Relaxed structures: NaBaScSi2O7

In NaBaScSi2O7, one O atom in 14 (site 1 of 5) was replaced by H or N. All runs used one cell of 24 atoms, in which the atoms and the lattice relaxed.

NaBaScSi2O7 (P21/m), relaxed in HSE06:
{"group": "P2_1/m", "cell": {"a": 6.847, "b": 5.631, "c": 8.833, "beta": 109.43}, "sites": [["Ba", "2e", 0.2056, 0.25, 0.5338], ["Na", "2e", 0.2284, 0.25, 0.0045], ["O", "2e", 0.1362, 0.75, 0.0241], ["O", "2e", 0.2373, 0.75, 0.524], ["O", "2e", 0.3845, 0.75, 0.8469], ["O", "4f", 0.0338, 0.5096, 0.7488], ["O", "4f", 0.4197, 0.0137, 0.3143], ["Sc", "2e", 0.2013, 0.75, 0.266], ["Si", "2e", 0.1401, 0.75, 0.8433], ["Si", "2e", 0.4467, 0.75, 0.6803]]}

NaBaScSi2O7 (P21/m), relaxed in PBEsol:
{"group": "P2_1/m", "cell": {"a": 6.808, "b": 5.623, "c": 8.804, "beta": 109.34}, "sites": [["Ba", "2e", 0.2048, 0.25, 0.5318], ["Na", "2e", 0.2297, 0.25, 0.003], ["O", "2e", 0.1358, 0.75, 0.0254], ["O", "2e", 0.232, 0.75, 0.5239], ["O", "2e", 0.3901, 0.75, 0.85], ["O", "4f", 0.0358, 0.5079, 0.7475], ["O", "4f", 0.419, 0.0122, 0.3178], ["Sc", "2e", 0.1999, 0.75, 0.2673], ["Si", "2e", 0.1417, 0.75, 0.8435], ["Si", "2e", 0.4464, 0.75, 0.6788]]}

NaBaScSi2O7 (P21/m), relaxed in r2SCAN:
{"group": "P2_1/m", "cell": {"a": 6.839, "b": 5.637, "c": 8.821, "beta": 109.45}, "sites": [["Ba", "2e", 0.206, 0.25, 0.5342], ["Na", "2e", 0.2285, 0.25, 0.0042], ["O", "2e", 0.1354, 0.75, 0.0243], ["O", "2e", 0.237, 0.75, 0.5249], ["O", "2e", 0.3872, 0.75, 0.8486], ["O", "4f", 0.036, 0.5092, 0.7489], ["O", "4f", 0.4183, 0.0139, 0.3146], ["Sc", "2e", 0.1998, 0.75, 0.2665], ["Si", "2e", 0.1416, 0.75, 0.8438], ["Si", "2e", 0.4478, 0.75, 0.6808]]}

NaBaScSi2O7 (P21/m), relaxed in r2SCAN+D3(BJ)-ATM:
{"group": "P2_1/m", "cell": {"a": 6.815, "b": 5.626, "c": 8.791, "beta": 109.5}, "sites": [["Ba", "2e", 0.2063, 0.25, 0.5346], ["Na", "2e", 0.2294, 0.25, 0.0032], ["O", "2e", 0.1343, 0.75, 0.0245], ["O", "2e", 0.2364, 0.75, 0.5255], ["O", "2e", 0.3896, 0.75, 0.8506], ["O", "4f", 0.0377, 0.5087, 0.7487], ["O", "4f", 0.4176, 0.0137, 0.3146], ["Sc", "2e", 0.1988, 0.75, 0.2668], ["Si", "2e", 0.1426, 0.75, 0.8442], ["Si", "2e", 0.4485, 0.75, 0.6814]]}

NaBaScSi2O7 (P21/m), relaxed in revPBE0:
{"group": "P2_1/m", "cell": {"a": 6.9, "b": 5.655, "c": 8.887, "beta": 109.37}, "sites": [["Ba", "2e", 0.2055, 0.25, 0.5337], ["Na", "2e", 0.2281, 0.25, 0.0056], ["O", "2e", 0.1374, 0.75, 0.0237], ["O", "2e", 0.2389, 0.75, 0.5234], ["O", "2e", 0.3808, 0.75, 0.8447], ["O", "4f", 0.0313, 0.5103, 0.7489], ["O", "4f", 0.4209, 0.0139, 0.3132], ["Sc", "2e", 0.2029, 0.75, 0.2654], ["Si", "2e", 0.1384, 0.75, 0.8427], ["Si", "2e", 0.4458, 0.75, 0.6801]]}

H substituting for O (site 1 of 5) in NaBaScSi2O7 (P21/m), 1 in 14, spin-polarized, relaxed in HSE06:
24
Lattice="0 -5.6346 0 -6.9616 0 0.1808 3.191 0 -8.4073" pbc="T T T"
O -2.802 -4.226 -8.057
Si 1.852 -1.409 -7.268
H -0.345 -1.409 -6.833
O 2.102 -2.766 -6.377
O 2.102 -0.051 -6.377
Sc -3.278 -4.226 -6.047
O -1.972 -2.76 -5.517
Si -1.113 -1.409 -5.533
O -1.972 -0.058 -5.517
Ba 0.284 -4.226 -4.494
O -0.02 -1.409 -4.332
O -3.82 -4.226 -3.863
Ba -4.103 -1.409 -3.782
Si -2.841 -4.226 -2.562
O -1.938 -5.56 -2.476
O -1.938 -2.892 -2.476
Sc -0.517 -1.409 -2.21
O -5.896 -5.569 -1.98
O -5.896 -2.883 -1.98
Si -5.45 -4.226 -1.17
O -3.78 -4.226 -1.174
O -0.44 -1.409 -0.197
Na -1.497 -4.226 -0.095
Na -5.159 -1.409 0.004

H substituting for O (site 1 of 5) in NaBaScSi2O7 (P21/m), 1 in 14, spin-polarized, relaxed in PBEsol:
24
Lattice="0 -5.6287 0 -6.8812 0 0.1558 3.1244 0 -8.3893" pbc="T T T"
O -2.823 -4.222 -8.049
Si 1.751 -1.407 -7.239
H -0.268 -1.407 -6.849
O 2.023 -2.771 -6.342
O 2.023 -0.044 -6.342
Sc -3.28 -4.222 -6.048
O -1.963 -2.763 -5.524
Si -1.09 -1.407 -5.53
O -1.963 -0.051 -5.524
Ba 0.256 -4.222 -4.458
O 0.008 -1.407 -4.321
O -3.826 -4.222 -3.882
Ba -4.071 -1.407 -3.812
Si -2.817 -4.222 -2.592
O -1.909 -5.563 -2.53
O -1.909 -2.88 -2.53
Sc -0.512 -1.407 -2.215
O -5.822 -5.574 -2.002
O -5.822 -2.869 -2.002
Si -5.389 -4.222 -1.184
O -3.712 -4.222 -1.164
O -0.477 -1.407 -0.205
Na -1.509 -4.222 -0.079
Na -5.106 -1.407 0.01

H substituting for O (site 1 of 5) in NaBaScSi2O7 (P21/m), 1 in 14, spin-polarized, relaxed in r2SCAN:
24
Lattice="0 -5.6412 0 -6.9415 0 0.1807 3.1821 0 -8.3961" pbc="T T T"
O -2.801 -4.231 -8.043
Si 1.832 -1.41 -7.266
H -0.347 -1.41 -6.828
O 2.071 -2.771 -6.37
O 2.071 -0.049 -6.37
Sc -3.284 -4.231 -6.038
O -1.978 -2.76 -5.505
Si -1.113 -1.41 -5.527
O -1.978 -0.06 -5.505
Ba 0.278 -4.231 -4.493
O -0.013 -1.41 -4.332
O -3.815 -4.231 -3.853
Ba -4.095 -1.41 -3.776
Si -2.826 -4.231 -2.557
O -1.92 -5.565 -2.477
O -1.92 -2.897 -2.477
Sc -0.505 -1.41 -2.208
O -5.863 -5.578 -1.975
O -5.863 -2.883 -1.975
Si -5.426 -4.231 -1.164
O -3.754 -4.231 -1.158
O -0.424 -1.41 -0.192
Na -1.497 -4.231 -0.091
Na -5.124 -1.41 -0.008

H substituting for O (site 1 of 5) in NaBaScSi2O7 (P21/m), 1 in 14, spin-polarized, relaxed in r2SCAN+D3(BJ)-ATM:
24
Lattice="0 -5.6316 0 -6.9045 0 0.1838 3.1696 0 -8.3654" pbc="T T T"
O -2.791 -4.224 -8.008
Si 1.815 -1.408 -7.246
H -0.337 -1.408 -6.81
O 2.042 -2.769 -6.35
O 2.042 -0.047 -6.35
Sc -3.274 -4.224 -6.012
O -1.969 -2.756 -5.485
Si -1.104 -1.408 -5.51
O -1.969 -0.06 -5.485
Ba 0.276 -4.224 -4.479
O -0.003 -1.408 -4.317
O -3.8 -4.224 -3.833
Ba -4.07 -1.408 -3.761
O -1.904 -5.557 -2.467
Si -2.808 -4.224 -2.542
O -1.904 -2.89 -2.467
Sc -0.494 -1.408 -2.196
O -5.82 -5.571 -1.965
O -5.82 -2.876 -1.965
Si -5.393 -4.224 -1.152
O -3.723 -4.224 -1.134
O -0.406 -1.408 -0.184
Na -1.503 -4.224 -0.077
Na -5.072 -1.408 -0.019

H substituting for O (site 1 of 5) in NaBaScSi2O7 (P21/m), 1 in 14, spin-polarized, relaxed in revPBE0:
24
Lattice="0 -5.6576 0 -7.0326 0 0.1765 3.2169 0 -8.4622" pbc="T T T"
O -2.823 -4.243 -8.12
Si 1.883 -1.414 -7.308
H -0.36 -1.414 -6.865
O 2.149 -2.774 -6.418
O 2.149 -0.055 -6.418
Sc -3.299 -4.243 -6.095
O -1.988 -2.771 -5.559
Si -1.13 -1.414 -5.57
O -1.988 -0.058 -5.559
Ba 0.287 -4.243 -4.524
O -0.04 -1.414 -4.36
O -3.849 -4.243 -3.893
Ba -4.141 -1.414 -3.81
Si -2.878 -4.243 -2.581
O -1.972 -5.581 -2.485
O -1.972 -2.905 -2.485
Sc -0.537 -1.414 -2.226
O -5.976 -5.588 -1.998
O -5.976 -2.898 -1.998
Si -5.514 -4.243 -1.189
O -3.84 -4.243 -1.203
O -0.463 -1.414 -0.206
Na -1.494 -4.243 -0.109
Na -5.236 -1.414 0.012

N substituting for O (site 1 of 5) in NaBaScSi2O7 (P21/m), 1 in 14, spin-polarized, relaxed in HSE06:
24
Lattice="0 -5.6423 0 -6.8501 0 0.0467 2.9783 0 -8.3793" pbc="T T T"
O -2.988 -4.232 -8.13
N -0.174 -1.411 -7.157
Si 1.577 -1.411 -7.093
O 1.986 -2.773 -6.295
O 1.986 -0.048 -6.295
Sc -3.29 -4.232 -6.116
O -1.937 -2.756 -5.674
O -1.937 -0.065 -5.674
Si -1.057 -1.411 -5.648
Ba 0.175 -4.232 -4.441
O -0.075 -1.411 -4.345
O -3.818 -4.232 -3.954
Ba -4.078 -1.411 -3.85
O -1.948 -5.565 -2.599
Si -2.845 -4.232 -2.649
O -1.948 -2.899 -2.599
Sc -0.587 -1.411 -2.215
O -5.87 -5.583 -2.054
O -5.87 -2.881 -2.054
Si -5.416 -4.232 -1.262
O -3.754 -4.232 -1.256
O -0.778 -1.411 -0.196
Na -1.528 -4.232 -0.061
Na -5.264 -1.411 0.007

N substituting for O (site 1 of 5) in NaBaScSi2O7 (P21/m), 1 in 14, spin-polarized, relaxed in PBEsol:
24
Lattice="0 -5.6337 0 -6.8098 0 0.0383 2.9507 0 -8.3552" pbc="T T T"
O -2.992 -4.225 -8.104
N -0.199 -1.408 -7.15
Si 1.54 -1.408 -7.076
O 1.957 -2.775 -6.263
O 1.957 -0.042 -6.263
Sc -3.288 -4.225 -6.1
O -1.943 -2.759 -5.637
Si -1.044 -1.408 -5.633
O -1.943 -0.058 -5.637
Ba 0.167 -4.225 -4.415
O -0.045 -1.408 -4.33
O -3.832 -4.225 -3.955
Ba -4.061 -1.408 -3.857
Si -2.83 -4.225 -2.66
O -1.927 -5.565 -2.625
O -1.927 -2.885 -2.625
Sc -0.576 -1.408 -2.219
O -5.824 -5.583 -2.07
O -5.824 -2.868 -2.07
Si -5.38 -4.225 -1.266
O -3.709 -4.225 -1.236
O -0.766 -1.408 -0.205
Na -1.553 -4.225 -0.039
Na -5.22 -1.408 -0.009

N substituting for O (site 1 of 5) in NaBaScSi2O7 (P21/m), 1 in 14, spin-polarized, relaxed in r2SCAN:
24
Lattice="0 -5.6475 0 -6.8462 0 0.0436 2.9729 0 -8.3622" pbc="T T T"
O -2.998 -4.236 -8.115
N -0.184 -1.412 -7.154
Si 1.561 -1.412 -7.082
O 1.967 -2.777 -6.28
O 1.967 -0.046 -6.28
Sc -3.301 -4.236 -6.103
O -1.95 -2.756 -5.664
O -1.95 -0.068 -5.664
Si -1.06 -1.412 -5.647
Ba 0.173 -4.236 -4.44
O -0.074 -1.412 -4.344
O -3.819 -4.236 -3.943
Ba -4.076 -1.412 -3.838
O -1.937 -5.568 -2.596
Si -2.838 -4.236 -2.641
O -1.937 -2.903 -2.596
Sc -0.577 -1.412 -2.215
O -5.853 -5.59 -2.054
O -5.853 -2.881 -2.054
Si -5.406 -4.236 -1.26
O -3.742 -4.236 -1.242
O -0.769 -1.412 -0.195
Na -1.533 -4.236 -0.057
Na -5.266 -1.412 0.004

N substituting for O (site 1 of 5) in NaBaScSi2O7 (P21/m), 1 in 14, spin-polarized, relaxed in r2SCAN+D3(BJ)-ATM:
24
Lattice="0 -5.6355 0 -6.8243 0 0.0452 2.9654 0 -8.3317" pbc="T T T"
O -2.994 -4.227 -8.082
N -0.189 -1.409 -7.142
Si 1.553 -1.409 -7.058
O 1.952 -2.774 -6.256
O 1.952 -0.044 -6.256
Sc -3.296 -4.227 -6.077
O -1.946 -2.751 -5.642
Si -1.056 -1.409 -5.631
O -1.946 -0.067 -5.642
Ba 0.173 -4.227 -4.425
O -0.066 -1.409 -4.333
O -3.811 -4.227 -3.922
Ba -4.059 -1.409 -3.821
O -1.925 -5.558 -2.586
Si -2.826 -4.227 -2.626
O -1.925 -2.896 -2.586
Sc -0.568 -1.409 -2.209
O -5.824 -5.581 -2.047
O -5.824 -2.873 -2.047
Si -5.383 -4.227 -1.251
O -3.72 -4.227 -1.222
O -0.759 -1.409 -0.195
Na -1.537 -4.227 -0.047
Na -5.246 -1.409 -0.004

N substituting for O (site 1 of 5) in NaBaScSi2O7 (P21/m), 1 in 14, spin-polarized, relaxed in revPBE0:
24
Lattice="0 -5.6674 0 -6.8988 0 0.0441 2.9959 0 -8.4352" pbc="T T T"
O -3.002 -4.251 -8.19
N -0.163 -1.417 -7.19
Si 1.595 -1.417 -7.138
O 2.013 -2.781 -6.341
O 2.013 -0.052 -6.341
Sc -3.305 -4.251 -6.165
O -1.944 -2.767 -5.721
Si -1.063 -1.417 -5.685
O -1.944 -0.067 -5.721
Ba 0.171 -4.251 -4.466
O -0.089 -1.417 -4.37
O -3.838 -4.251 -3.986
Ba -4.108 -1.417 -3.881
Si -2.873 -4.251 -2.67
O -1.973 -5.588 -2.61
O -1.973 -2.914 -2.61
Sc -0.603 -1.417 -2.225
O -5.929 -5.604 -2.068
O -5.929 -2.898 -2.068
Si -5.464 -4.251 -1.277
O -3.798 -4.251 -1.283
O -0.795 -1.417 -0.197
Na -1.533 -4.251 -0.072
Na -5.299 -1.417 0.016
